Crystal record: PbMn2SeTe2 (P3m1)

This crystal was built from PbCd2SeTe2 (P3m1; itself made from CdTe by substitution) by replacing Cd by Mn.

The geometry is from r2SCAN (VASP, 500 eV cutoff) under symmetry constraints. Single-point runs followed with the hybrid HSE06 (VASP). Values from PBEsol (VASP) follow a separate relaxation.

Computing times, on virtual CPUs of a shared AMD EPYC server
Method | k-points | One run
r2SCAN (VASP) | 11×11×3 | 5.1 min on 12 CPUs
PBEsol (VASP) | 11×11×3 | 4.1 min on 2 CPUs
MS2 (VASP) | 11×11×3 | 14 min on 4 CPUs
HLE17 (VASP) | 11×11×3 | 10 min on 6 CPUs
HSE06 (VASP) | 6×6×2 | 16 min on 16 CPUs
One run is the wall time to compute the 6-atom cell from scratch, at fixed geometry with those k-points, plus any analysis of its bands, orbitals and charges, which differs between methods.

A machine-learned potential finds that this structure, once disturbed, distorts and gains at least 53 meV per atom. Spin-orbit coupling is left out of the properties listed below, though the crystal holds Pb and Te. The formation energy's elemental references include antiferromagnetic fcc Mn. Bulk PbMn2SeTe2 was computed with parallel spins. At its relaxed geometry under PBEsol, the lower of two antiparallel starts ends about 190 meV per magnetic atom lower, so the moment, gap and stability given are not the ground state's.

Property | r2SCAN | HSE06 | PBEsol
Band gap (eV) | 0.53 | 1.07 | 0.00
Formation energy (eV/atom) | −0.525 | n/a | −0.013
Spin moment per atom (μB) | 1.67 | 1.67 | 1.62
Volume per atom (Å³) | 33.73 | n/a | 31.58

In r2SCAN the valence edge is mainly Te p and Mn d; the conduction edge is mainly Pb p and Mn d.

At 0 K, the machine-learned potential SevenNet-0 finds no imaginary vibration in a supercell of 24 atoms.

The crystal is trigonal (P3m1). Its primitive cell in extended XYZ format, in Å:
6
Lattice="4.397 0 0 -2.1985 3.8079 0 0 0 12.0861" pbc="T T T"
Se 0 2.539 11.524
Mn 0 0 0.074
Mn 2.198 1.269 3.836
Te 0 0 2.892
Te 2.198 1.269 6.609
Pb 0 2.539 8.303